Relaxed structures: Ca2Ir2GaAl

Films of Ca2Ir2GaAl with (001) faces were cut to different thicknesses. Each has the bulk's composition, and bare surfaces. Indices refer to the conventional cell of the ordered crystal (C2/c). On the tetragonal axes of the simpler crystal in which Al and Ga aren't told apart, (001) is of the type {100}. The in-plane lattice was held at the bulk's, and all atoms relaxed.

The (001) surface of Ca2Ir2GaAl (C2/c), 4.2 Å film, relaxed in r2SCAN:
12
Lattice="8.1197 -0.0165 0 -3.819 7.1655 0 0 0 15.129" pbc="T T F"
Ca 4.85 3.166 6.378
Ca -0.99 6.717 6.373
Ga 1.28 2.845 6.546
Al 3.469 6.463 6.694
Ir -0.82 1.7 7.012
Ir 1.414 5.242 7.01
Ir 2.897 1.924 8.119
Ir 5.131 5.466 8.117
Al 0.842 0.702 8.435
Ga 3.03 4.321 8.583
Ca 5.3 0.449 8.756
Ca -0.54 3.999 8.751

The (001) surface of Ca2Ir2GaAl (C2/c), 4.2 Å film, relaxed in PBEsol:
12
Lattice="8.0684 -0.0206 0 -3.7986 7.1183 0 0 0 15.129" pbc="T T F"
Ca 4.826 3.135 6.375
Ca -0.993 6.677 6.371
Ga 1.268 2.83 6.559
Al 3.44 6.418 6.683
Ir -0.836 1.702 7.034
Ir 1.374 5.223 7.023
Ir 2.906 1.891 8.106
Ir 5.116 5.412 8.095
Al 0.839 0.696 8.446
Ga 3.011 4.284 8.57
Ca 5.273 0.437 8.758
Ca -0.547 3.979 8.754

The (001) surface of Ca2Ir2GaAl (C2/c), 6.2 Å film, relaxed in r2SCAN:
18
Lattice="8.1197 -0.0165 0 -3.819 7.1655 0 0 0 17.2115" pbc="T T F"
Ga 1.555 2.701 6.534
Ir -0.621 1.596 6.59
Ca 4.752 3.219 6.612
Ir 1.566 5.155 6.551
Al 3.678 6.336 6.599
Ca -1.162 6.814 6.586
Ca 5.504 0.328 8.64
Al 0.499 0.931 8.606
Ir 2.85 1.913 8.637
Ca -0.443 3.957 8.572
Ga 2.673 4.491 8.606
Ir 5.033 5.542 8.574
Ir -0.613 1.609 10.621
Al 1.514 2.739 10.613
Ca 4.771 3.25 10.599
Ca -1.176 6.79 10.626
Ir 1.568 5.158 10.661
Ga 3.731 6.317 10.678

The (001) surface of Ca2Ir2GaAl (C2/c), 6.2 Å film, relaxed in PBEsol:
18
Lattice="8.0684 -0.0206 0 -3.7986 7.1183 0 0 0 17.2115" pbc="T T F"
Ga 1.542 2.685 6.539
Ir -0.642 1.6 6.606
Ca 4.736 3.187 6.638
Ir 1.527 5.134 6.568
Al 3.653 6.288 6.596
Ca -1.145 6.758 6.613
Ca 5.474 0.32 8.634
Al 0.501 0.921 8.606
Ir 2.845 1.894 8.633
Ca -0.437 3.927 8.577
Ga 2.658 4.456 8.606
Ir 5.01 5.491 8.578
Ir -0.635 1.612 10.605
Al 1.506 2.719 10.615
Ca 4.753 3.215 10.573
Ir 1.53 5.138 10.643
Ca -1.157 6.737 10.598
Ga 3.699 6.272 10.672

The (001) surface of Ca2Ir2GaAl (C2/c), 8.3 Å film, relaxed in r2SCAN:
24
Lattice="8.1197 -0.0165 0 -3.819 7.1655 0 0 0 19.2939" pbc="T T F"
Ga 1.421 2.767 6.459
Ir -0.766 1.685 6.647
Ca 4.695 3.258 6.568
Ir 1.439 5.221 6.62
Al 3.541 6.424 6.565
Ca -1.19 6.823 6.553
Ir 4.936 5.596 8.439
Ir 2.742 1.979 8.496
Al 0.462 0.947 8.591
Ca -0.456 3.959 8.645
Ga 2.632 4.516 8.629
Ca 5.465 0.356 8.685
Ca 4.82 3.227 10.609
Ca -1.197 6.806 10.649
Al 1.703 2.652 10.703
Ga 3.834 6.232 10.665
Ir -0.576 1.621 10.798
Ir 1.53 5.153 10.855
Ir 2.931 1.914 12.647
Ca 5.59 0.325 12.726
Ca -0.464 3.942 12.741
Al 2.925 4.325 12.729
Ir 5.026 5.527 12.674
Ga 0.744 0.832 12.835

The (001) surface of Ca2Ir2GaAl (C2/c), 8.3 Å film, relaxed in PBEsol:
24
Lattice="8.0684 -0.0206 0 -3.7986 7.1183 0 0 0 19.2939" pbc="T T F"
Ga 1.396 2.758 6.483
Ca 4.665 3.233 6.595
Al 3.508 6.382 6.578
Ca -1.185 6.777 6.581
Ir -0.796 1.695 6.679
Ir 1.394 5.205 6.651
Ir 4.917 5.545 8.447
Ir 2.741 1.955 8.498
Al 0.46 0.942 8.6
Ga 2.615 4.482 8.636
Ca 5.426 0.353 8.698
Ca -0.463 3.937 8.661
Ca 4.792 3.199 10.596
Ca -1.186 6.754 10.633
Al 1.69 2.632 10.694
Ga 3.805 6.189 10.658
Ir -0.592 1.618 10.796
Ir 1.503 5.126 10.847
Ir 2.946 1.878 12.615
Ir 5.025 5.466 12.643
Ca 5.553 0.32 12.699
Ca -0.464 3.914 12.713
Al 2.912 4.288 12.716
Ga 0.753 0.816 12.811
